La2Cu2Zn4SiGe (Pmm2)

La2Cu2Zn4SiGe was built from LaAuZn2Si (Imm2) by replacing Au by Cu, then making a 1 + 1 superlattice of Si and Ge (001) planes ({001} on the underlying tetragonal axes).

r2SCAN: meta-GGA DFT (VASP), gave the structure
PBEsol: plane-wave DFT (GPAW), relaxed for itself
PET-OMat-S: machine-learned potential, relaxed for itself
SOGGA: plane-wave DFT (VASP), relaxed for itself

Computing times, on virtual CPUs of a shared Intel Xeon server
Method | k-points | One run
r2SCAN (VASP) | 8×8×3 | not given
r2SCAN (GPAW) | 8×8×3 | 19 min on 8 CPUs
PBEsol (GPAW) | 8×8×3 | 8.5 min on 8 CPUs
SOGGA (VASP) | 8×8×3 | not given
PET-OMat-S | n/a | under 1 s on 1 CPU
One run is the wall time to compute the 10-atom cell from scratch, at fixed geometry with those k-points, plus any analysis of its bands, orbitals and charges, which differs between methods.

SOGGA is a GGA for solids, which keeps the gradient expansion to second order. The density of states is a broadened average over interpolated bands, and can be 20% or more from the value at the Fermi level itself.

data_La2Cu2Zn4SiGe
_symmetry_space_group_name_H-M 'Pmm2'
_symmetry_Int_Tables_number 25
_cell_length_a 4.204
_cell_length_b 4.231
_cell_length_c 10.36
_cell_angle_alpha 90
_cell_angle_beta 90
_cell_angle_gamma 90
loop_
_atom_site_label
_atom_site_fract_x
_atom_site_fract_y
_atom_site_fract_z
Ge1 0.5 0.5 0.1165
Si1 0 0 0.6205
Zn1 0 0 0.3809
Zn2 0.5 0.5 0.8738
Zn3 0 0.5 0.253
Zn4 0.5 0 0.748
La1 0 0 0.9992
La2 0.5 0.5 0.5022
Cu1 0.5 0 0.2458
Cu2 0 0.5 0.7387

Formation energy (eV/atom): r2SCAN gives −0.486, PBEsol gives −0.456, PET-OMat-S gives −0.441, SOGGA gives −0.459
Volume per atom (Å³): r2SCAN gives 18.43, PBEsol gives 17.96, PET-OMat-S gives 18.77, SOGGA gives 17.73
Bulk modulus (GPa): PET-OMat-S gives 81
Density of states within 0.4 eV of E_F (states/eV per atom): r2SCAN gives 0.35, PBEsol gives 0.38, SOGGA gives 0.38

It has no band gap in r2SCAN.

At 0 K, PET-OMat-S finds no imaginary vibration in a supercell of 40 atoms.